Relaxed structures: Zr3InB

In Zr3InB, every Zr atom was replaced by Ti, Hf or Ta. Each began in the structure of Zr3InB, and the atoms and the lattice relaxed within its symmetry.

Zr3InB (Pm-3m), relaxed in LDA (VASP):
{"group": "Pm-3m", "cell": {"a": 4.583}, "sites": [["B", "1b", 0.5, 0.5, 0.5], ["In", "1a", 0, 0, 0], ["Zr", "3c", 0, 0.5, 0.5]]}

Zr3InB (Pm-3m), relaxed in optPBE-vdW (VASP):
{"group": "Pm-3m", "cell": {"a": 4.673}, "sites": [["B", "1b", 0.5, 0.5, 0.5], ["In", "1a", 0, 0, 0], ["Zr", "3c", 0, 0.5, 0.5]]}

Zr3InB (Pm-3m), relaxed in optB88-vdW (CP2K):
{"group": "Pm-3m", "cell": {"a": 4.674}, "sites": [["B", "1b", 0.5, 0.5, 0.5], ["In", "1a", 0, 0, 0], ["Zr", "3c", 0, 0.5, 0.5]]}

Ti3InB (Pm-3m), relaxed in PBEsol (our DFT code):
{"group": "Pm-3m", "cell": {"a": 4.285}, "sites": [["B", "1b", 0.5, 0.5, 0.5], ["In", "1a", 0, 0, 0], ["Ti", "3c", 0, 0.5, 0.5]]}

Ti3InB (Pm-3m), relaxed in LDA (VASP):
{"group": "Pm-3m", "cell": {"a": 4.248}, "sites": [["B", "1b", 0.5, 0.5, 0.5], ["In", "1a", 0, 0, 0], ["Ti", "3c", 0, 0.5, 0.5]]}

Ti3InB (Pm-3m), relaxed in optPBE-vdW (VASP):
{"group": "Pm-3m", "cell": {"a": 4.341}, "sites": [["B", "1b", 0.5, 0.5, 0.5], ["In", "1a", 0, 0, 0], ["Ti", "3c", 0, 0.5, 0.5]]}

Ti3InB (Pm-3m), relaxed in r2SCAN+SOC (VASP):
{"group": "Pm-3m", "cell": {"a": 4.318}, "sites": [["B", "1b", 0.5, 0.5, 0.5], ["In", "1a", 0, 0, 0], ["Ti", "3c", 0, 0.5, 0.5]]}

Ti3InB (Pm-3m), relaxed in HSE06 (our DFT code):
{"group": "Pm-3m", "cell": {"a": 4.299}, "sites": [["B", "1b", 0.5, 0.5, 0.5], ["In", "1a", 0, 0, 0], ["Ti", "3c", 0, 0.5, 0.5]]}

Ti3InB (Pm-3m), relaxed in optB88-vdW (CP2K):
{"group": "Pm-3m", "cell": {"a": 4.33}, "sites": [["B", "1b", 0.5, 0.5, 0.5], ["In", "1a", 0, 0, 0], ["Ti", "3c", 0, 0.5, 0.5]]}

Hf3InB (Pm-3m), relaxed in PBEsol (our DFT code):
{"group": "Pm-3m", "cell": {"a": 4.553}, "sites": [["B", "1b", 0.5, 0.5, 0.5], ["Hf", "3c", 0, 0.5, 0.5], ["In", "1a", 0, 0, 0]]}

Hf3InB (Pm-3m), relaxed in LDA (VASP):
{"group": "Pm-3m", "cell": {"a": 4.515}, "sites": [["B", "1b", 0.5, 0.5, 0.5], ["Hf", "3c", 0, 0.5, 0.5], ["In", "1a", 0, 0, 0]]}

Hf3InB (Pm-3m), relaxed in optPBE-vdW (VASP):
{"group": "Pm-3m", "cell": {"a": 4.609}, "sites": [["B", "1b", 0.5, 0.5, 0.5], ["Hf", "3c", 0, 0.5, 0.5], ["In", "1a", 0, 0, 0]]}

Hf3InB (Pm-3m), relaxed in r2SCAN+SOC (VASP):
{"group": "Pm-3m", "cell": {"a": 4.577}, "sites": [["B", "1b", 0.5, 0.5, 0.5], ["Hf", "3c", 0, 0.5, 0.5], ["In", "1a", 0, 0, 0]]}

Hf3InB (Pm-3m), relaxed in HSE06 (our DFT code):
{"group": "Pm-3m", "cell": {"a": 4.593}, "sites": [["B", "1b", 0.5, 0.5, 0.5], ["Hf", "3c", 0, 0.5, 0.5], ["In", "1a", 0, 0, 0]]}

Hf3InB (Pm-3m), relaxed in optB88-vdW (CP2K):
{"group": "Pm-3m", "cell": {"a": 4.599}, "sites": [["B", "1b", 0.5, 0.5, 0.5], ["Hf", "3c", 0, 0.5, 0.5], ["In", "1a", 0, 0, 0]]}

Ta3InB (Pm-3m), unstable to distortion according to a learned potential, relaxed in PBEsol (our DFT code):
{"group": "Pm-3m", "cell": {"a": 4.357}, "sites": [["B", "1b", 0.5, 0.5, 0.5], ["In", "1a", 0, 0, 0], ["Ta", "3c", 0, 0.5, 0.5]]}

Ta3InB (Pm-3m), unstable to distortion according to a learned potential, relaxed in LDA (VASP):
{"group": "Pm-3m", "cell": {"a": 4.332}, "sites": [["B", "1b", 0.5, 0.5, 0.5], ["In", "1a", 0, 0, 0], ["Ta", "3c", 0, 0.5, 0.5]]}

Ta3InB (Pm-3m), unstable to distortion according to a learned potential, relaxed in optPBE-vdW (VASP):
{"group": "Pm-3m", "cell": {"a": 4.413}, "sites": [["B", "1b", 0.5, 0.5, 0.5], ["In", "1a", 0, 0, 0], ["Ta", "3c", 0, 0.5, 0.5]]}

Ta3InB (Pm-3m), unstable to distortion according to a learned potential, relaxed in r2SCAN+SOC (VASP):
{"group": "Pm-3m", "cell": {"a": 4.384}, "sites": [["B", "1b", 0.5, 0.5, 0.5], ["In", "1a", 0, 0, 0], ["Ta", "3c", 0, 0.5, 0.5]]}

Ta3InB (Pm-3m), unstable to distortion according to a learned potential, relaxed in HSE06 (our DFT code):
{"group": "Pm-3m", "cell": {"a": 4.376}, "sites": [["B", "1b", 0.5, 0.5, 0.5], ["In", "1a", 0, 0, 0], ["Ta", "3c", 0, 0.5, 0.5]]}

Ta3InB (Pm-3m), unstable to distortion according to a learned potential, relaxed in optB88-vdW (CP2K):
{"group": "Pm-3m", "cell": {"a": 4.4}, "sites": [["B", "1b", 0.5, 0.5, 0.5], ["In", "1a", 0, 0, 0], ["Ta", "3c", 0, 0.5, 0.5]]}

Ta3InB (Pm-3m), held on the lattice of Zr3InB, relaxed in r2SCAN (our DFT code):
{"group": "Pm-3m", "cell": {"a": 4.657}, "sites": [["B", "1b", 0.5, 0.5, 0.5], ["In", "1a", 0, 0, 0], ["Ta", "3c", 0, 0.5, 0.5]]}

Ta3InB (Pm-3m), held on the lattice of Zr3InB, relaxed in PBEsol (our DFT code):
{"group": "Pm-3m", "cell": {"a": 4.615}, "sites": [["B", "1b", 0.5, 0.5, 0.5], ["In", "1a", 0, 0, 0], ["Ta", "3c", 0, 0.5, 0.5]]}

Ta3InB (Pm-3m), held on the lattice of Zr3InB, relaxed in LDA (VASP):
{"group": "Pm-3m", "cell": {"a": 4.583}, "sites": [["B", "1b", 0.5, 0.5, 0.5], ["In", "1a", 0, 0, 0], ["Ta", "3c", 0, 0.5, 0.5]]}

Ta3InB (Pm-3m), held on the lattice of Zr3InB, relaxed in optPBE-vdW (VASP):
{"group": "Pm-3m", "cell": {"a": 4.673}, "sites": [["B", "1b", 0.5, 0.5, 0.5], ["In", "1a", 0, 0, 0], ["Ta", "3c", 0, 0.5, 0.5]]}

Ta3InB (Pm-3m), held on the lattice of Zr3InB, relaxed in r2SCAN+SOC (VASP):
{"group": "Pm-3m", "cell": {"a": 4.657}, "sites": [["B", "1b", 0.5, 0.5, 0.5], ["In", "1a", 0, 0, 0], ["Ta", "3c", 0, 0.5, 0.5]]}

Ta3InB (Pm-3m), held on the lattice of Zr3InB, relaxed in HSE06 (our DFT code):
{"group": "Pm-3m", "cell": {"a": 4.645}, "sites": [["B", "1b", 0.5, 0.5, 0.5], ["In", "1a", 0, 0, 0], ["Ta", "3c", 0, 0.5, 0.5]]}

Ta3InB (Pm-3m), held on the lattice of Zr3InB, relaxed in optB88-vdW (CP2K):
{"group": "Pm-3m", "cell": {"a": 4.674}, "sites": [["B", "1b", 0.5, 0.5, 0.5], ["In", "1a", 0, 0, 0], ["Ta", "3c", 0, 0.5, 0.5]]}
